Relaxed structures: MgSb2O6

One point defect at a time was put into MgSb2O6: Mg vacancy; Sb-on-Mg antisite; Sb vacancy. The perfect cell has 36 atoms. Its lattice was held, and the atoms relaxed.

MgSb2O6 (P42/mnm), relaxed in PBEsol (Quantum ESPRESSO):
{"group": "P4_2/mnm", "cell": {"a": 4.688, "c": 9.332}, "sites": [["Mg", "2a", 0, 0, 0], ["O", "4f", 0.1907, 0.8093, 0.5], ["O", "8j", 0.1973, 0.8027, 0.171], ["Sb", "4e", 0, 0, 0.3325]]}

A neutral Mg vacancy in MgSb2O6 (P42/mnm), 36-atom cell, spin-polarized, relaxed in PBEsol (Quantum ESPRESSO):
{"group": "Immm", "cell": {"a": 6.629, "b": 6.629, "c": 18.663}, "sites": [["Mg", "2c", 0, 0, 0.5], ["Mg", "4j", 0, 0.5, 0.2509], ["O", "4g", 0, 0.3175, 0], ["O", "4h", 0, 0.3081, 0.5], ["O", "8l", 0, 0.301, 0.3348], ["O", "8l", 0, 0.3029, 0.1652], ["O", "8m", 0.1903, 0, 0.2486], ["O", "8m", 0.1972, 0, 0.4133], ["O", "8m", 0.2028, 0, 0.0863], ["Sb", "4i", 0, 0, 0.1627], ["Sb", "4i", 0, 0, 0.3321], ["Sb", "4j", 0, 0.5, 0.0857], ["Sb", "4j", 0, 0.5, 0.4165]]}

A neutral Sb-on-Mg antisite in MgSb2O6 (P42/mnm), 36-atom cell, relaxed in PBEsol (Quantum ESPRESSO):
{"group": "Immm", "cell": {"a": 6.629, "b": 6.629, "c": 18.663}, "sites": [["Mg", "2c", 0, 0, 0.5], ["Mg", "4j", 0, 0.5, 0.251], ["O", "4g", 0, 0.3187, 0], ["O", "4h", 0, 0.3104, 0.5], ["O", "8l", 0, 0.3006, 0.1671], ["O", "8l", 0, 0.3017, 0.3353], ["O", "8m", 0.194, 0, 0.2543], ["O", "8m", 0.198, 0, 0.4163], ["O", "8m", 0.201, 0, 0.0923], ["Sb", "2a", 0, 0, 0], ["Sb", "4i", 0, 0, 0.1739], ["Sb", "4i", 0, 0, 0.3367], ["Sb", "4j", 0, 0.5, 0.0876], ["Sb", "4j", 0, 0.5, 0.4151]]}

A neutral Sb vacancy in MgSb2O6 (P42/mnm), 36-atom cell, spin-polarized, relaxed in PBEsol (Quantum ESPRESSO):
35
Lattice="-4.6877 4.6877 0 -4.6877 -4.6877 0 4.6877 0 9.3316" pbc="T T T"
O -3.24 -3.24 0.003
O -1.448 -1.448 0.003
Mg 0 0 0.014
O -6.143 -1.455 0.108
O -3.233 1.455 0.108
Sb -2.344 -2.344 1.564
O -3.767 -0.92 1.571
O -5.608 0.92 1.571
O -0.922 0.922 1.611
Sb -2.344 2.344 1.593
O -3.766 3.766 1.611
O -3.264 -3.264 3.07
O -6.102 -1.414 3.101
O -1.424 -1.424 3.07
Sb -4.688 0 3.086
Sb 0 0 3.107
O -3.274 1.414 3.101
O -3.789 -0.898 4.639
O 0.902 -0.902 4.65
O -5.586 0.898 4.639
O -0.902 0.902 4.65
Mg -2.344 -2.344 4.737
Mg -2.344 2.344 4.674
O -1.372 -1.372 6.193
Sb -4.688 0 6.183
Sb 0 0 6.244
O 1.372 1.372 6.193
O -3.263 1.425 6.253
O -1.425 3.263 6.253
O -0.887 -3.801 7.698
O -3.801 -0.887 7.698
O 0.934 -0.934 7.746
O -0.934 0.934 7.746
Sb -2.344 2.344 7.765
Mg 0 0 9.288
